Hexagonal Zr3Rh2PdAl3 from first principles

The starting structure is a calculated one from the Open Quantum Materials Database.

Structure relaxed by PBEsol in our DFT code. Relaxed separately: the hybrid HSE06 (our DFT code), the machine-learned potential SevenNet-l3i5 and the hybrid HSEsol (our DFT code).

Computing times, on virtual CPUs of a shared AMD EPYC server
Method | k-points | One run
PBEsol (our DFT code) | 6×6×10 | 45 s on 1 CPU
r2SCAN (our DFT code) | 6×6×10 | 70 s on 1 CPU
OFR2 (VASP) | 6×6×10 | not given
HSE06 (our DFT code) | 6×6×10 | 79 s on 8 CPUs
HSEsol (our DFT code) | 6×6×10 | 75 s on 8 CPUs
SevenNet-l3i5 | n/a | under 1 s on 1 CPU
PBEsol+DMFT (w2dynamics) | 10×6×6 | not given
One run is the wall time to compute the 9-atom cell from scratch, at fixed geometry with those k-points, plus any analysis of its bands, orbitals and charges, which differs between methods. DMFT's k-points and times are for primitive cells, which can have fewer atoms, and one run covers its bands and all the iterations of its loop.

HSE06 tends to make a metal's bands too wide and its moments too large, so a GGA is often nearer to measurement. HSEsol tends to make a metal's bands too wide and its moments too large, so a GGA is often nearer to measurement. HSEsol is HSE06's screened hybrid on PBEsol in place of PBE. The density of states is a broadened average over interpolated bands, and can be 20% or more from the value at the Fermi level itself.

The crystal is hexagonal (P-62m). Its primitive cell in POSCAR format:
Zr3Rh2PdAl3
1.0
7.1693 0 0
-3.5847 6.2088 0
0 0 3.433
Al Zr Rh Pd
3 3 2 1
Direct
0.7385 0 0.5
0.2615 0.2615 0.5
0 0.7385 0.5
0.4067 0 0
0.5933 0.5933 0
0 0.4067 0
0.3333 0.6667 0.5
0.6667 0.3333 0.5
0 0 0

Property | PBEsol | HSE06 | SevenNet-l3i5 | HSEsol
Formation energy (eV/atom) | −0.848 | −1.011 | −0.838 | n/a
Volume per atom (Å³) | 16.98 | 17.19 | 17.61 | 16.85
Bulk modulus (GPa) | 156 | n/a | 137 | n/a
Density of states at E_F (states/eV per atom) | 0.51 | 0.39 | n/a | 0.39
Shear modulus (GPa) | 49 | n/a | 23 | n/a
Debye temperature from elasticity (K) | 340 | n/a | 238 | n/a
Highest phonon at Γ (cm⁻¹) | 331 | n/a | 300 | n/a

It has no band gap in PBEsol. It has none in HSE06 or HSEsol either. Dynamical mean-field theory (PBEsol+DMFT in w2dynamics; U = 4.5 eV and J = 0.67 eV on Rh d) describes the paramagnet at 600 K. Such results depend on U and J. The paramagnet is a Fermi liquid. It has a mass enhancement of 1.0 and no large unscreened d moment.

At 0 K, SevenNet-l3i5 finds it unstable, with imaginary vibration in a supercell of 36 atoms (down to 43i cm⁻¹).